Relaxed structures: YAs

The outermost plane of Y on both faces of a (001) film of YAs was replaced by Sc, La or Lu. The film has 8 atoms in its cell. They relaxed, at the in-plane lattice that an earlier step gave it.

A (001) film of YAs, about 12 Å thick, relaxed in PBE (VASP):
8
Lattice="4.1199 0 0 0 4.1199 0 0 0 21.7395" pbc="T T F"
As 0 0 6.426
Y 2.06 2.06 6.612
Y 0 0 9.392
As 2.06 2.06 9.439
As 0 0 12.301
Y 2.06 2.06 12.348
Y 0 0 15.128
As 2.06 2.06 15.313

A (001) film of YAs, about 12 Å thick, relaxed in PBEsol (GPAW):
8
Lattice="4.1199 0 0 0 4.1199 0 0 0 21.7395" pbc="T T F"
As 0 0 6.507
Y 2.06 2.06 6.676
Y 0 0 9.417
As 2.06 2.06 9.461
As 0 0 12.278
Y 2.06 2.06 12.322
Y 0 0 15.064
As 2.06 2.06 15.233

A (001) film of YAs, about 12 Å thick, with Sc for the outermost Y, relaxed in PBE (VASP):
8
Lattice="4.1199 0 0 0 4.1199 0 0 0 21.887" pbc="T T F"
As 0 0 6.58
Sc 2.06 2.06 6.831
Y 0 0 9.472
As 2.06 2.06 9.499
As 0 0 12.388
Y 2.06 2.06 12.415
Sc 0 0 15.056
As 2.06 2.06 15.307

A (001) film of YAs, about 12 Å thick, with Sc for the outermost Y, relaxed in PBEsol (GPAW):
8
Lattice="4.1199 0 0 0 4.1199 0 0 0 21.887" pbc="T T F"
As 0 0 6.653
Sc 2.06 2.06 6.892
Y 0 0 9.5
As 2.06 2.06 9.521
As 0 0 12.366
Y 2.06 2.06 12.387
Sc 0 0 14.995
As 2.06 2.06 15.234

A (001) film of YAs, about 12 Å thick, with La for the outermost Y, relaxed in PBE (VASP):
8
Lattice="4.1199 0 0 0 4.1199 0 0 0 21.887" pbc="T T F"
As 0 0 6.502
La 2.06 2.06 6.518
Y 0 0 9.48
As 2.06 2.06 9.499
As 0 0 12.388
Y 2.06 2.06 12.407
La 0 0 15.369
As 2.06 2.06 15.385

A (001) film of YAs, about 12 Å thick, with Lu for the outermost Y, relaxed in PBE (VASP):
8
Lattice="4.1199 0 0 0 4.1199 0 0 0 21.887" pbc="T T F"
As 0 0 6.515
Lu 2.06 2.06 6.735
Y 0 0 9.465
As 2.06 2.06 9.51
As 0 0 12.377
Y 2.06 2.06 12.422
Lu 0 0 15.152
As 2.06 2.06 15.372

A (001) film of YAs, about 12 Å thick, with Lu for the outermost Y, relaxed in PBEsol (GPAW):
8
Lattice="4.1199 0 0 0 4.1199 0 0 0 21.887" pbc="T T F"
As 0 0 6.594
Lu 2.06 2.06 6.802
Y 0 0 9.492
As 2.06 2.06 9.533
As 0 0 12.354
Y 2.06 2.06 12.395
Lu 0 0 15.085
As 2.06 2.06 15.293
